Hexagonal ZnRuAs from first principles

This crystal was built from MgRuAs (P-62m) by replacing Mg by Zn.

How was it computed?
Structure relaxed by r2SCAN in our DFT code. Also run on that structure: the hybrid HSE06 (our DFT code). Relaxed separately: PBEsol (our DFT code) and the machine-learned potential MACE-MPA-0.

Computing times, on virtual CPUs of a shared AMD EPYC server
Method | k-points | One run
r2SCAN (our DFT code) | 6×6×9 | 57 s on 1 CPU
r2SCAN (VASP) | 6×6×9 | not given
PBEsol (our DFT code) | 6×6×9 | 34 s on 1 CPU
SCAN (VASP) | 6×6×9 | not given
TM (VASP) | 6×6×9 | not given
HSE06 (our DFT code) | 6×6×9 | 77 s on 8 CPUs
N12-SX (VASP) | 6×6×10 | not given
MACE-MPA-0 | n/a | under 1 s on 1 CPU
PBEsol+DMFT (w2dynamics) | 12×8×8 | not given
One run is the wall time to compute the 9-atom cell from scratch, at fixed geometry with those k-points, plus any analysis of its bands, orbitals and charges, which differs between methods. N12-SX (VASP) takes its exact exchange from every second k-point along each axis. DMFT's k-points and times are for primitive cells, which can have fewer atoms, and one run covers its bands and all the iterations of its loop.

A machine-learned potential finds that this structure, once disturbed, distorts and gains at least 62 meV per atom. HSE06 tends to make a metal's bands too wide and its moments too large, so a GGA is often nearer to measurement. The density of states is a broadened average over interpolated bands, and can be 20% or more from the value at the Fermi level itself.

Where are the atoms?
data_ZnRuAs
_symmetry_space_group_name_H-M 'P-62m'
_symmetry_Int_Tables_number 189
_cell_length_a 6.592
_cell_length_b 6.592
_cell_length_c 3.556
_cell_angle_alpha 90
_cell_angle_beta 90
_cell_angle_gamma 120
loop_
_atom_site_label
_atom_site_fract_x
_atom_site_fract_y
_atom_site_fract_z
Zn1 0 0.599 0
As1 0 0 0
As2 0.3333 0.6667 0.5
Ru1 0 0.2569 0.5

What does the calculation predict?
Property | r2SCAN | HSE06 | PBEsol | MACE-MPA-0
Formation energy (eV/atom) | −0.025 | n/a | 0.000 | −0.056
Volume per atom (Å³) | 14.87 | n/a | 14.62 | 15.19
Density of states at E_F (states/eV per atom) | 0.36 | 0.22 | 0.45 | n/a
Highest phonon at Γ (cm⁻¹) | n/a | n/a | 284 | 261

It has no band gap in r2SCAN. It has none in HSE06 or N12-SX either. Dynamical mean-field theory (PBEsol+DMFT in w2dynamics; U = 4.7 eV and J = 0.62 eV on Ru d; a static U of 2 eV on As p) describes the paramagnet at 600 K. Such results depend on U and J, and some true Mott insulators stay metals. The paramagnet is a Fermi liquid. It has a mass enhancement of 1.1 and no large unscreened d moment.

What is known of its stability?
At 0 K, PBEsol finds it unstable against strain.